Crystal record: Y5Sc3Sb6As2 (R-3m)

This crystal was built from Y5Sc3As8 (R-3m) by replacing 75% of the As by P in an ordered pattern, then replacing P by Sb.

How was it computed?
The geometry is from r2SCAN (VASP, 450 eV cutoff) under symmetry constraints. Values from PBEsol (VASP) and the machine-learned potential PET-OMAD-S+D3(BJ) follow a separate relaxation.

Computing times, on virtual CPUs of a shared Intel Xeon server
Method | k-points | One run
r2SCAN (VASP) | 4×4×4 | not given
r2SCAN (GPAW) | 4×4×4 | 81 min on 8 CPUs
PBEsol (VASP) | 4×4×4 | not given
HSE06 (VASP) | 2×2×2 | not given
PET-OMAD-S+D3(BJ) | n/a | under 1 s on 1 CPU
One run is the wall time to compute the 16-atom cell from scratch, at fixed geometry with those k-points, plus any analysis of its bands, orbitals and charges, which differs between methods. Semilocal runs correct the energies, forces and stresses of HSE06 (VASP) for a coarse k-mesh, and a single run's time leaves them out.

Where are the atoms?
Trigonal, R-3m (No. 166, hexagonal axes), with a = 8.505 Å, c = 20.755 Å
Sc 9e (0, 1/2, 0)
As 6c (0, 0, 0.2537)
Sb 18h (0.1702, 0.3403, 0.0798)
Y 3a (0, 0, 0), 3b (0, 0, 1/2), 9d (0, 1/2, 1/2)

Sc has 2 As at 2.96 and 4 Sb at 2.94 Å.

What is known of its stability?
At 0 K, PET-OMAD-S+D3(BJ) finds no imaginary vibration at the zone centre.

What does the calculation predict?
Property | Method and value
Formation energy (eV/atom) | r2SCAN gives −1.347, PBEsol gives −1.151, PET-OMAD-S+D3(BJ) gives −1.196
Volume per atom (Å³) | r2SCAN gives 27.09, PBEsol gives 26.00, PET-OMAD-S+D3(BJ) gives 24.88
Bulk modulus (GPa) | PET-OMAD-S+D3(BJ) gives 71

It has no band gap in r2SCAN. It has none in HSE06 either.